ScInGaN3 (Cm)

ScInGaN3 was modelled from ScInAlN3 (Cm; itself made from ScN by substitution) by replacing Al by Ga.

PBEsol: plane-wave DFT (VASP), gave the structure
mBJ: DFT with a model potential (VASP), at the PBEsol geometry
PET-MAD-S 1.6+D3(BJ): machine-learned potential, relaxed for itself

Computing times, on virtual CPUs of a shared server
Method | k-points | One run
PBEsol (VASP) | 9×5×9 | 2.7 min on 12 CPUs
mBJ (VASP) | 9×5×9 | 11 min on 8 CPUs
PET-MAD-S 1.6+D3(BJ) | n/a | under 1 s on 1 CPU
One run is the wall time to compute the 12-atom cell from scratch, at fixed geometry with those k-points, plus any analysis of its bands, orbitals and charges, which differs between methods.

{"space_group": "Cm (No. 8)", "abc_angstrom": [16.501, 3.168, 5.524], "angles": [90, 109.09, 90], "sites": [["N", "2a", 0.0682, 0, 0.7064], ["N", "2a", 0.5898, 0, 0.2011], ["N", "2a", 0.7416, 0, 0.7725], ["N", "2a", 0.9235, 0, 0.2682], ["N", "2a", 0.2505, 0, 0.2536], ["N", "2a", 0.4142, 0, 0.7412], ["Ga", "2a", 0.4956, 0, 0.5251], ["Ga", "2a", 0.678, 0, 0.0301], ["Sc", "2a", 0.0063, 0, 0.9995], ["Sc", "2a", 0.8358, 0, 0.4973], ["In", "2a", 0.16, 0, 0.5011], ["In", "2a", 0.3365, 0, 0.0038]]}

At 0 K, PET-MAD-S 1.6+D3(BJ) finds it unstable, with imaginary vibration at the zone centre (down to 91i cm⁻¹).

Property | Method and value
Band gap (eV) | PBEsol gives 1.02, mBJ gives 2.12
Formation energy (eV/atom) | PBEsol gives −0.645, PET-MAD-S 1.6+D3(BJ) gives −0.805
Volume per atom (Å³) | PBEsol gives 11.37, PET-MAD-S 1.6+D3(BJ) gives 11.14
Harmonic-mean electron mass (m_e) | PBEsol gives 0.154, mBJ gives 0.237

In PBEsol the gap is indirect; the valence edge is mainly N p.